Crystal record: La5Sn2Ge (Pbam)

The starting structure is a calculated one from the Alexandria database (agm005906819).

VASP relaxed the cell in r2SCAN, with PBE PAW potentials (Ge_d, Sn_d, La), a 500 eV cutoff, Gaussian smearing of 0.1 eV. That geometry also served for the hybrid HSE06 (VASP). A copy was also relaxed with PBEsol (Quantum ESPRESSO) and the machine-learned potential PET-OMat-S.

Computing times, on virtual CPUs of a shared AMD EPYC server
Method | k-points | One run
r2SCAN (VASP) | 4×3×7 | not given
PBEsol (Quantum ESPRESSO) | 4×3×7 | 12 min on 16 CPUs
r2SCAN+rVV10 (VASP) | 4×3×7 | not given
mBEEF (VASP) | 4×3×7 | not given
HSE06 (VASP) | 4×4×8 | not given
PET-OMat-S | n/a | under 1 s on 1 CPU
One run is the wall time to compute the 16-atom cell from scratch, at fixed geometry with those k-points, plus any analysis of its bands, orbitals and charges, which differs between methods. HSE06 (VASP) takes its exact exchange from every second k-point along each axis.

HSE06 tends to make a metal's bands too wide and its moments too large, so a GGA is often nearer to measurement. The density of states is a broadened average over interpolated bands, and can be 20% or more from the value at the Fermi level itself.

Orthorhombic, Pbam (No. 55), with a = 8.663 Å, b = 12.969 Å, c = 4.765 Å
Ge 2c (0, 1/2, 0)
Sn 4h (0.424, 0.3267, 1/2)
La 2a (0, 0, 0), 4g (0.149, 0.2899, 0), 4h (0.301, 0.0683, 1/2)

Property | r2SCAN | HSE06 | PBEsol | PET-OMat-S
Formation energy (eV/atom) | −0.844 | n/a | −0.712 | −0.722
Volume per atom (Å³) | 33.46 | n/a | 31.62 | 33.17
Bulk modulus (GPa) | n/a | n/a | n/a | 45
Density of states within 0.4 eV of E_F (states/eV per atom) | 0.90 | 0.75 | 1.00 | n/a

It has no band gap in r2SCAN, and the states at the Fermi level are mainly La d. It has none in HSE06 either. r2SCAN in the program GPAW has no result, as it didn't converge within the allowed steps.

At 0 K, PET-OMat-S finds no imaginary vibration in a supercell of 64 atoms.